Relaxed structures: MgZn4S4Se

Biaxial strain was applied to MgZn4S4Se in the (0001) plane. Positive strain is tensile. Indices refer to the conventional cell of the ordered crystal (R3m). The atoms and the rest of the lattice relaxed, so that the only stress is the imposed one.

MgZn4S4Se (R3m), relaxed in PBEsol (VASP):
{"group": "R3m", "cell": {"a": 3.865, "c": 47.518}, "sites": [["Mg", "3a", 0, 0, 0.2679], ["S", "3a", 0, 0, 0.0507], ["S", "3a", 0, 0, 0.3195], ["S", "3a", 0, 0, 0.7817], ["S", "3a", 0, 0, 0.916], ["Se", "3a", 0, 0, 0.5151], ["Zn", "3a", 0, 0, 0.0018], ["Zn", "3a", 0, 0, 0.4637], ["Zn", "3a", 0, 0, 0.7327], ["Zn", "3a", 0, 0, 0.8674]]}

MgZn4S4Se (R3m), -1.2% biaxial strain in the (0001) plane, relaxed in PBEsol (VASP):
{"group": "R3m", "cell": {"a": 3.818, "c": 47.908}, "sites": [["Mg", "3a", 0, 0, 0.2682], ["S", "3a", 0, 0, 0.0505], ["S", "3a", 0, 0, 0.3193], ["S", "3a", 0, 0, 0.7814], ["S", "3a", 0, 0, 0.9157], ["Se", "3a", 0, 0, 0.5148], ["Zn", "3a", 0, 0, 0.0021], ["Zn", "3a", 0, 0, 0.4639], ["Zn", "3a", 0, 0, 0.733], ["Zn", "3a", 0, 0, 0.8676]]}

MgZn4S4Se (R3m), +1.2% biaxial strain in the (0001) plane, relaxed in PBEsol (VASP):
{"group": "R3m", "cell": {"a": 3.911, "c": 47.141}, "sites": [["Mg", "3a", 0, 0, 0.2677], ["S", "3a", 0, 0, 0.0509], ["S", "3a", 0, 0, 0.3197], ["S", "3a", 0, 0, 0.7819], ["S", "3a", 0, 0, 0.9163], ["Se", "3a", 0, 0, 0.5154], ["Zn", "3a", 0, 0, 0.0016], ["Zn", "3a", 0, 0, 0.4635], ["Zn", "3a", 0, 0, 0.7325], ["Zn", "3a", 0, 0, 0.8672]]}

MgZn4S4Se (R3m), +2.4% biaxial strain in the (0001) plane, relaxed in PBEsol (VASP):
{"group": "R3m", "cell": {"a": 3.958, "c": 46.773}, "sites": [["Mg", "3a", 0, 0, 0.2674], ["S", "3a", 0, 0, 0.0511], ["S", "3a", 0, 0, 0.3199], ["S", "3a", 0, 0, 0.7821], ["S", "3a", 0, 0, 0.9166], ["Se", "3a", 0, 0, 0.5157], ["Zn", "3a", 0, 0, 0.0013], ["Zn", "3a", 0, 0, 0.4633], ["Zn", "3a", 0, 0, 0.7322], ["Zn", "3a", 0, 0, 0.867]]}

MgZn4S4Se (R3m), +2.4% biaxial strain in the (0001) plane, other dimensions held, relaxed in PBEsol (VASP):
{"group": "R3m", "cell": {"a": 3.958, "c": 47.518}, "sites": [["Mg", "3a", 0, 0, 0.2675], ["S", "3a", 0, 0, 0.0509], ["S", "3a", 0, 0, 0.3197], ["S", "3a", 0, 0, 0.7819], ["S", "3a", 0, 0, 0.9163], ["Se", "3a", 0, 0, 0.5155], ["Zn", "3a", 0, 0, 0.0016], ["Zn", "3a", 0, 0, 0.4635], ["Zn", "3a", 0, 0, 0.7325], ["Zn", "3a", 0, 0, 0.8671]]}
